TiCrC2 (P4/mmm)

TiCrC2 was built from HfZrC2 (P4/mmm; itself made from HfC by substitution) by replacing Hf by Ti, then replacing Zr by Nb, then replacing Nb by Cr.

Our DFT code relaxed the cell in PBEsol, with our DFT code's soft PAW datasets, plane waves to 420 eV, Gaussian smearing of 0.1 eV. A copy was also relaxed with the machine-learned potential PET-OMat-S and r2SCAN+rVV10 (VASP).

Computing times, on virtual CPUs of a shared Intel Xeon (Granite Rapids) server
Method | k-points | One run
PBEsol (our DFT code) | 11×11×8 | 11 s on 1 CPU
r2SCAN+rVV10 (VASP) | 11×11×8 | not given
PET-OMat-S | n/a | under 1 s on 1 CPU
One run is the wall time to compute the 4-atom cell from scratch, at fixed geometry with those k-points, plus any analysis of its bands, orbitals and charges, which differs between methods.

The density of states is a broadened average over interpolated bands, and can be 20% or more from the value at the Fermi level itself. The properties listed below are for a state without spin. A further run found that under PBEsol a magnetic state lies lower, so the missing moment comes from the set-up and isn't that functional's prediction. The formation energy's elemental references include diamond-cubic C.

data_TiCrC2
_symmetry_space_group_name_H-M 'P4/mmm'
_symmetry_Int_Tables_number 123
_cell_length_a 2.945
_cell_length_b 2.945
_cell_length_c 4.137
_cell_angle_alpha 90
_cell_angle_beta 90
_cell_angle_gamma 90
loop_
_atom_site_label
_atom_site_fract_x
_atom_site_fract_y
_atom_site_fract_z
C1 0 0 0.5
C2 0.5 0.5 0
Cr1 0.5 0.5 0.5
Ti1 0 0 0

Formation energy (eV/atom): PBEsol gives −0.372, PET-OMat-S gives −0.329
Volume per atom (Å³): PBEsol gives 8.97, PET-OMat-S gives 9.39, r2SCAN+rVV10 gives 9.17
Bulk modulus (GPa): PBEsol gives 303, PET-OMat-S gives 218
Density of states at E_F (states/eV per atom): PBEsol gives 0.63, r2SCAN+rVV10 gives 0.65
Shear modulus (GPa): PBEsol gives 194, PET-OMat-S gives 150
Debye temperature from elasticity (K): PBEsol gives 925, PET-OMat-S gives 818

It has no band gap in PBEsol, and the states at the Fermi level are mainly Cr d.

At 0 K, PBEsol finds no imaginary vibration at the zone centre, though PET-OMat-S finds it unstable, with imaginary vibration in a supercell of 32 atoms (down to 122i cm⁻¹).